Relaxed structures: SnHfSi2O8

Biaxial strain was applied to SnHfSi2O8 in the (001) plane. Positive strain is tensile. Indices refer to the conventional cell of the ordered crystal (Imm2). On the tetragonal axes of the simpler crystal in which Hf and Sn aren't told apart, (001) is of the type {001}. The atoms and the rest of the lattice relaxed, so that the only stress is the imposed one.

SnHfSi2O8 (Imm2), -0.8% biaxial strain in the (001) plane, relaxed in r2SCAN (VASP):
{"group": "Imm2", "cell": {"a": 6.294, "b": 6.357, "c": 5.959}, "sites": [["Hf", "2b", 0, 0.5, 0.255], ["O", "4c", 0.1862, 0.5, 0.9695], ["O", "4c", 0.1937, 0.5, 0.532], ["O", "4d", 0, 0.1883, 0.2154], ["O", "4d", 0, 0.1919, 0.7768], ["Si", "2a", 0, 0, 0.0051], ["Si", "2b", 0, 0.5, 0.7557], ["Sn", "2a", 0, 0, 0.4968]]}

SnHfSi2O8 (Imm2), -0.8% biaxial strain in the (001) plane, relaxed in PBEsol (VASP):
{"group": "Imm2", "cell": {"a": 6.297, "b": 6.361, "c": 5.974}, "sites": [["Hf", "2b", 0, 0.5, 0.2559], ["O", "4c", 0.1858, 0.5, 0.9705], ["O", "4c", 0.194, 0.5, 0.5317], ["O", "4d", 0, 0.1888, 0.215], ["O", "4d", 0, 0.1925, 0.7766], ["Si", "2a", 0, 0, 0.0046], ["Si", "2b", 0, 0.5, 0.7554], ["Sn", "2a", 0, 0, 0.4965]]}

SnHfSi2O8 (Imm2), +0.8% biaxial strain in the (001) plane, relaxed in r2SCAN (VASP):
{"group": "Imm2", "cell": {"a": 6.395, "b": 6.46, "c": 5.908}, "sites": [["Hf", "2b", 0, 0.5, 0.2536], ["O", "4c", 0.1859, 0.5, 0.9691], ["O", "4c", 0.1917, 0.5, 0.5322], ["O", "4d", 0, 0.1879, 0.216], ["O", "4d", 0, 0.1897, 0.7776], ["Si", "2a", 0, 0, 0.0049], ["Si", "2b", 0, 0.5, 0.755], ["Sn", "2a", 0, 0, 0.4966]]}

SnHfSi2O8 (Imm2), +0.8% biaxial strain in the (001) plane, relaxed in PBEsol (VASP):
{"group": "Imm2", "cell": {"a": 6.399, "b": 6.464, "c": 5.921}, "sites": [["Hf", "2b", 0, 0.5, 0.2543], ["O", "4c", 0.1856, 0.5, 0.9701], ["O", "4c", 0.1922, 0.5, 0.5318], ["O", "4d", 0, 0.1886, 0.2158], ["O", "4d", 0, 0.1904, 0.7773], ["Si", "2a", 0, 0, 0.0046], ["Si", "2b", 0, 0.5, 0.7548], ["Sn", "2a", 0, 0, 0.4965]]}

SnHfSi2O8 (Imm2), +1.6% biaxial strain in the (001) plane, relaxed in r2SCAN (VASP):
{"group": "Imm2", "cell": {"a": 6.446, "b": 6.511, "c": 5.885}, "sites": [["Hf", "2b", 0, 0.5, 0.2529], ["O", "4c", 0.1856, 0.5, 0.9689], ["O", "4c", 0.1906, 0.5, 0.5324], ["O", "4d", 0, 0.1877, 0.2162], ["O", "4d", 0, 0.1884, 0.778], ["Si", "2a", 0, 0, 0.0048], ["Si", "2b", 0, 0.5, 0.7547], ["Sn", "2a", 0, 0, 0.4966]]}

SnHfSi2O8 (Imm2), +1.6% biaxial strain in the (001) plane, relaxed in PBEsol (VASP):
{"group": "Imm2", "cell": {"a": 6.449, "b": 6.515, "c": 5.897}, "sites": [["Hf", "2b", 0, 0.5, 0.2536], ["O", "4c", 0.1854, 0.5, 0.9699], ["O", "4c", 0.1912, 0.5, 0.5318], ["O", "4d", 0, 0.1883, 0.2161], ["O", "4d", 0, 0.1893, 0.7777], ["Si", "2a", 0, 0, 0.0045], ["Si", "2b", 0, 0.5, 0.7545], ["Sn", "2a", 0, 0, 0.4965]]}

SnHfSi2O8 (Imm2), +1.6% biaxial strain in the (001) plane, other dimensions held, relaxed in r2SCAN (VASP):
{"group": "Imm2", "cell": {"a": 6.446, "b": 6.511, "c": 5.933}, "sites": [["Hf", "2b", 0, 0.5, 0.2529], ["O", "4c", 0.1854, 0.5, 0.969], ["O", "4c", 0.1901, 0.5, 0.5323], ["O", "4d", 0, 0.1875, 0.2161], ["O", "4d", 0, 0.1882, 0.778], ["Si", "2a", 0, 0, 0.005], ["Si", "2b", 0, 0.5, 0.7549], ["Sn", "2a", 0, 0, 0.4965]]}

SnHfSi2O8 (Imm2), +1.6% biaxial strain in the (001) plane, other dimensions held, relaxed in PBEsol (VASP):
{"group": "Imm2", "cell": {"a": 6.449, "b": 6.515, "c": 5.946}, "sites": [["Hf", "2b", 0, 0.5, 0.2536], ["O", "4c", 0.1851, 0.5, 0.9699], ["O", "4c", 0.1907, 0.5, 0.5318], ["O", "4d", 0, 0.1882, 0.2159], ["O", "4d", 0, 0.189, 0.7777], ["Si", "2a", 0, 0, 0.0048], ["Si", "2b", 0, 0.5, 0.7547], ["Sn", "2a", 0, 0, 0.4964]]}
